Relaxed structures: Ba4SrGaAl5

One point defect at a time was put into Ba4SrGaAl5: Al vacancy (3-fold site); Al vacancy (6-fold site); Ba vacancy (14-fold site). The perfect cell has 33 atoms. Its lattice was held, and the atoms relaxed.

Ba4SrGaAl5 (P-6m2), relaxed in r2SCAN+D4:
{"group": "P-6m2", "cell": {"a": 6.002, "c": 10.95}, "sites": [["Al", "2i", "2/3", "1/3", 0.3211], ["Al", "3k", 0.0236, 0.5118, 0.5], ["Ba", "2g", 0, 0, 0.3218], ["Ba", "2h", "1/3", "2/3", 0.1996], ["Ga", "1a", 0, 0, 0], ["Sr", "1e", "2/3", "1/3", 0]]}

A neutral Al vacancy (3-fold site) in Ba4SrGaAl5 (P-6m2), 33-atom cell, relaxed in r2SCAN:
{"group": "P31m", "cell": {"a": 10.438, "c": 10.986}, "sites": [["Al", "1a", 0, 0, 0.6893], ["Al", "2b", "1/3", "2/3", 0.3276], ["Al", "2b", "1/3", "2/3", 0.6697], ["Al", "3c", 0, 0.1664, 0.5021], ["Al", "6d", 0.1491, 0.4783, 0.4982], ["Ba", "3c", 0, 0.3361, 0.8018], ["Ba", "3c", 0, 0.3452, 0.1945], ["Ba", "3c", 0, 0.6679, 0.6771], ["Ba", "3c", 0, 0.668, 0.324], ["Ga", "3c", 0, 0.6658, 0.0062], ["Sr", "1a", 0, 0, 0.9985], ["Sr", "2b", "1/3", "2/3", 0.9983]]}

A neutral Al vacancy (3-fold site) in Ba4SrGaAl5 (P-6m2), 33-atom cell, relaxed in PBEsol:
{"group": "P31m", "cell": {"a": 10.257, "c": 10.835}, "sites": [["Al", "1a", 0, 0, 0.6941], ["Al", "2b", "1/3", "2/3", 0.3166], ["Al", "2b", "1/3", "2/3", 0.6801], ["Al", "3c", 0, 0.1672, 0.5015], ["Al", "6d", 0.1533, 0.4849, 0.4981], ["Ba", "3c", 0, 0.3369, 0.8014], ["Ba", "3c", 0, 0.3481, 0.1957], ["Ba", "3c", 0, 0.6684, 0.6763], ["Ba", "3c", 0, 0.6704, 0.3234], ["Ga", "3c", 0, 0.6645, 0.005], ["Sr", "1a", 0, 0, 0.0035], ["Sr", "2b", "1/3", "2/3", 0.9981]]}

A neutral Al vacancy (3-fold site) in Ba4SrGaAl5 (P-6m2), 33-atom cell, relaxed in r2SCAN+D4:
{"group": "P31m", "cell": {"a": 10.396, "c": 10.95}, "sites": [["Al", "1a", 0, 0, 0.6896], ["Al", "2b", "1/3", "2/3", 0.326], ["Al", "2b", "1/3", "2/3", 0.6713], ["Al", "3c", 0, 0.1663, 0.5018], ["Al", "6d", 0.1498, 0.4794, 0.4982], ["Ba", "3c", 0, 0.3362, 0.8023], ["Ba", "3c", 0, 0.3449, 0.1946], ["Ba", "3c", 0, 0.668, 0.6774], ["Ba", "3c", 0, 0.6683, 0.3234], ["Ga", "3c", 0, 0.6662, 0.0059], ["Sr", "1a", 0, 0, 0.9991], ["Sr", "2b", "1/3", "2/3", 0.9984]]}

A neutral Al vacancy (6-fold site) in Ba4SrGaAl5 (P-6m2), 33-atom cell, relaxed in r2SCAN:
{"group": "Amm2", "cell": {"a": 10.986, "b": 18.08, "c": 10.438}, "sites": [["Al", "4c", 0.364, 0, 0.3382], ["Al", "4e", 0.5, 0.0786, 0.7682], ["Al", "4e", 0.5, 0.1025, 0.229], ["Al", "4e", 0.5, 0.1688, 0.9998], ["Al", "4e", 0.5, 0.2497, 0.244], ["Al", "8f", 0.3134, 0.1667, 0.8301], ["Ba", "4c", 0.1951, 0, 0.6766], ["Ba", "4c", 0.3184, 0, 0.007], ["Ba", "8f", 0.1977, 0.1708, 0.1614], ["Ba", "8f", 0.3245, 0.1619, 0.4949], ["Ga", "2a", 0, 0, 0.0019], ["Ga", "4d", 0, 0.1679, 0.506], ["Sr", "2a", 0, 0, 0.3374], ["Sr", "4d", 0, 0.1684, 0.8341]]}

A neutral Al vacancy (6-fold site) in Ba4SrGaAl5 (P-6m2), 33-atom cell, relaxed in PBEsol:
{"group": "Amm2", "cell": {"a": 10.835, "b": 17.766, "c": 10.257}, "sites": [["Al", "4c", 0.3458, 0, 0.6623], ["Al", "4e", 0.5, 0.0785, 0.2371], ["Al", "4e", 0.5, 0.0972, 0.7687], ["Al", "4e", 0.5, 0.168, 0.9989], ["Al", "4e", 0.5, 0.2483, 0.7568], ["Al", "8f", 0.3096, 0.1672, 0.1699], ["Ba", "4c", 0.1948, 0, 0.3241], ["Ba", "4c", 0.3191, 0, 0.9977], ["Ba", "8f", 0.1991, 0.1683, 0.8375], ["Ba", "8f", 0.3249, 0.1633, 0.5043], ["Ga", "2a", 0, 0, 0.9982], ["Ga", "4d", 0, 0.1677, 0.4912], ["Sr", "2a", 0, 0, 0.6615], ["Sr", "4d", 0, 0.1693, 0.1647]]}

A neutral Al vacancy (6-fold site) in Ba4SrGaAl5 (P-6m2), 33-atom cell, relaxed in r2SCAN+D4:
{"group": "Amm2", "cell": {"a": 10.95, "b": 18.006, "c": 10.396}, "sites": [["Al", "4c", 0.3632, 0, 0.6613], ["Al", "4e", 0.5, 0.0786, 0.2324], ["Al", "4e", 0.5, 0.1023, 0.7708], ["Al", "4e", 0.5, 0.1687, 0.0002], ["Al", "4e", 0.5, 0.2498, 0.756], ["Al", "8f", 0.3128, 0.1666, 0.1699], ["Ba", "4c", 0.195, 0, 0.3242], ["Ba", "4c", 0.3181, 0, 0.9932], ["Ba", "8f", 0.1971, 0.1704, 0.8382], ["Ba", "8f", 0.3242, 0.162, 0.5051], ["Ga", "2a", 0, 0, 0.9973], ["Ga", "4d", 0, 0.1679, 0.4944], ["Sr", "2a", 0, 0, 0.6626], ["Sr", "4d", 0, 0.1683, 0.1659]]}

A neutral Ba vacancy (14-fold site) in Ba4SrGaAl5 (P-6m2), 33-atom cell, relaxed in r2SCAN:
{"group": "P31m", "cell": {"a": 10.438, "c": 10.986}, "sites": [["Al", "3c", 0, 0.3371, 0.6788], ["Al", "3c", 0, 0.3389, 0.3279], ["Al", "3c", 0, 0.5179, 0.5007], ["Al", "6d", 0.1586, 0.822, 0.5022], ["Ba", "1a", 0, 0, 0.6516], ["Ba", "2b", "1/3", "2/3", 0.3093], ["Ba", "2b", "1/3", "2/3", 0.6772], ["Ba", "3c", 0, 0.6785, 0.8054], ["Ba", "3c", 0, 0.7278, 0.2103], ["Ga", "1a", 0, 0, 0.9864], ["Ga", "2b", "1/3", "2/3", 0.9873], ["Sr", "3c", 0, 0.3559, 0.0029]]}

A neutral Ba vacancy (14-fold site) in Ba4SrGaAl5 (P-6m2), 33-atom cell, relaxed in PBEsol:
{"group": "P31m", "cell": {"a": 10.257, "c": 10.835}, "sites": [["Al", "3c", 0, 0.337, 0.6869], ["Al", "3c", 0, 0.3403, 0.3194], ["Al", "3c", 0, 0.5154, 0.5009], ["Al", "6d", 0.1613, 0.8256, 0.5017], ["Ba", "1a", 0, 0, 0.6568], ["Ba", "2b", "1/3", "2/3", 0.3111], ["Ba", "2b", "1/3", "2/3", 0.6775], ["Ba", "3c", 0, 0.6754, 0.8036], ["Ba", "3c", 0, 0.721, 0.2102], ["Ga", "1a", 0, 0, 0.987], ["Ga", "2b", "1/3", "2/3", 0.9869], ["Sr", "3c", 0, 0.3521, 0.0029]]}

A neutral Ba vacancy (14-fold site) in Ba4SrGaAl5 (P-6m2), 33-atom cell, relaxed in r2SCAN+D4:
{"group": "P31m", "cell": {"a": 10.396, "c": 10.95}, "sites": [["Al", "3c", 0, 0.3372, 0.6801], ["Al", "3c", 0, 0.3391, 0.3263], ["Al", "3c", 0, 0.5175, 0.5006], ["Al", "6d", 0.159, 0.823, 0.502], ["Ba", "1a", 0, 0, 0.6542], ["Ba", "2b", "1/3", "2/3", 0.3091], ["Ba", "2b", "1/3", "2/3", 0.6774], ["Ba", "3c", 0, 0.6775, 0.8057], ["Ba", "3c", 0, 0.7264, 0.2097], ["Ga", "1a", 0, 0, 0.9872], ["Ga", "2b", "1/3", "2/3", 0.9874], ["Sr", "3c", 0, 0.355, 0.0029]]}
